Relaxed structures: NaMg2AlS4

Biaxial strain was applied to NaMg2AlS4 in the (100) plane. Positive strain is tensile. Indices refer to the conventional cell of the ordered crystal (I-42m). The atoms and the rest of the lattice relaxed, so that the only stress is the imposed one.

NaMg2AlS4 (I-42m), -2.4% biaxial strain in the (100) plane, relaxed in r2SCAN:
{"group": "I222", "cell": {"a": 5.836, "b": 6.128, "c": 9.907}, "sites": [["Al", "2c", 0, 0, 0.5], ["Mg", "4j", 0, 0.5, 0.252], ["Na", "2a", 0, 0, 0], ["S", "8k", 0.2199, 0.2181, 0.3722]]}

NaMg2AlS4 (I-42m), -2.4% biaxial strain in the (100) plane, relaxed in PBEsol:
{"group": "I222", "cell": {"a": 5.872, "b": 6.164, "c": 9.693}, "sites": [["Al", "2c", 0, 0, 0.5], ["Mg", "4j", 0, 0.5, 0.2521], ["Na", "2a", 0, 0, 0], ["S", "8k", 0.2204, 0.2185, 0.3717]]}

NaMg2AlS4 (I-42m), -2.4% biaxial strain in the (100) plane, relaxed in r2SCAN+D3(BJ):
{"group": "I222", "cell": {"a": 5.839, "b": 6.129, "c": 9.707}, "sites": [["Al", "2c", 0, 0, 0.5], ["Mg", "4j", 0, 0.5, 0.2522], ["Na", "2a", 0, 0, 0], ["S", "8k", 0.2207, 0.2187, 0.3721]]}

NaMg2AlS4 (I-42m), -1.2% biaxial strain in the (100) plane, relaxed in r2SCAN:
{"group": "I222", "cell": {"a": 5.908, "b": 6.055, "c": 10.029}, "sites": [["Al", "2c", 0, 0, 0.5], ["Mg", "4j", 0, 0.5, 0.251], ["Na", "2a", 0, 0, 0], ["S", "8k", 0.219, 0.2181, 0.3724]]}

NaMg2AlS4 (I-42m), -1.2% biaxial strain in the (100) plane, relaxed in PBEsol:
{"group": "I222", "cell": {"a": 5.944, "b": 6.091, "c": 9.812}, "sites": [["Al", "2c", 0, 0, 0.5], ["Mg", "4j", 0, 0.5, 0.251], ["Na", "2a", 0, 0, 0], ["S", "8k", 0.2195, 0.2186, 0.3718]]}

NaMg2AlS4 (I-42m), -1.2% biaxial strain in the (100) plane, relaxed in r2SCAN+D3(BJ):
{"group": "I222", "cell": {"a": 5.911, "b": 6.057, "c": 9.826}, "sites": [["Al", "2c", 0, 0, 0.5], ["Mg", "4j", 0, 0.5, 0.2511], ["Na", "2a", 0, 0, 0], ["S", "8k", 0.2198, 0.2188, 0.3722]]}

NaMg2AlS4 (I-42m), +1.2% biaxial strain in the (100) plane, relaxed in r2SCAN:
{"group": "I222", "cell": {"a": 5.901, "b": 6.051, "c": 10.273}, "sites": [["Al", "2c", 0, 0, 0.5], ["Mg", "4j", 0, 0.5, 0.2508], ["Na", "2a", 0, 0, 0], ["S", "8k", 0.2182, 0.2174, 0.6274]]}

NaMg2AlS4 (I-42m), +1.2% biaxial strain in the (100) plane, relaxed in PBEsol:
{"group": "I222", "cell": {"a": 5.939, "b": 6.088, "c": 10.05}, "sites": [["Al", "2c", 0, 0, 0.5], ["Mg", "4j", 0, 0.5, 0.2509], ["Na", "2a", 0, 0, 0], ["S", "8k", 0.2186, 0.2178, 0.628]]}

NaMg2AlS4 (I-42m), +1.2% biaxial strain in the (100) plane, relaxed in r2SCAN+D3(BJ):
{"group": "I222", "cell": {"a": 5.906, "b": 6.054, "c": 10.065}, "sites": [["Al", "2c", 0, 0, 0.5], ["Mg", "4j", 0, 0.5, 0.2509], ["Na", "2a", 0, 0, 0], ["S", "8k", 0.219, 0.2181, 0.6276]]}

NaMg2AlS4 (I-42m), +2.4% biaxial strain in the (100) plane, relaxed in r2SCAN:
{"group": "I222", "cell": {"a": 5.82, "b": 6.123, "c": 10.395}, "sites": [["Al", "2c", 0, 0, 0.5], ["Mg", "4j", 0, 0.5, 0.2516], ["Na", "2a", 0, 0, 0], ["S", "8k", 0.2182, 0.2167, 0.6273]]}

NaMg2AlS4 (I-42m), +2.4% biaxial strain in the (100) plane, relaxed in PBEsol:
{"group": "I222", "cell": {"a": 5.859, "b": 6.161, "c": 10.17}, "sites": [["Al", "2c", 0, 0, 0.5], ["Mg", "4j", 0, 0.5, 0.2516], ["Na", "2a", 0, 0, 0], ["S", "8k", 0.2186, 0.2171, 0.6279]]}

NaMg2AlS4 (I-42m), +2.4% biaxial strain in the (100) plane, relaxed in r2SCAN+D3(BJ):
{"group": "I222", "cell": {"a": 5.826, "b": 6.126, "c": 10.184}, "sites": [["Al", "2c", 0, 0, 0.5], ["Mg", "4j", 0, 0.5, 0.2518], ["Na", "2a", 0, 0, 0], ["S", "8k", 0.219, 0.2173, 0.6275]]}

NaMg2AlS4 (I-42m), +2.4% biaxial strain in the (100) plane, other dimensions held, relaxed in r2SCAN:
{"group": "I222", "cell": {"a": 5.979, "b": 6.123, "c": 10.395}, "sites": [["Al", "2c", 0, 0, 0.5], ["Mg", "4j", 0, 0.5, 0.2506], ["Na", "2a", 0, 0, 0], ["S", "8k", 0.2162, 0.2156, 0.6277]]}

NaMg2AlS4 (I-42m), +2.4% biaxial strain in the (100) plane, other dimensions held, relaxed in PBEsol:
{"group": "I222", "cell": {"a": 6.016, "b": 6.161, "c": 10.17}, "sites": [["Al", "2c", 0, 0, 0.5], ["Mg", "4j", 0, 0.5, 0.2506], ["Na", "2a", 0, 0, 0], ["S", "8k", 0.2166, 0.2159, 0.6283]]}

NaMg2AlS4 (I-42m), +2.4% biaxial strain in the (100) plane, other dimensions held, relaxed in r2SCAN+D3(BJ):
{"group": "I222", "cell": {"a": 5.982, "b": 6.126, "c": 10.184}, "sites": [["Al", "2c", 0, 0, 0.5], ["Mg", "4j", 0, 0.5, 0.2507], ["Na", "2a", 0, 0, 0], ["S", "8k", 0.217, 0.2163, 0.6279]]}
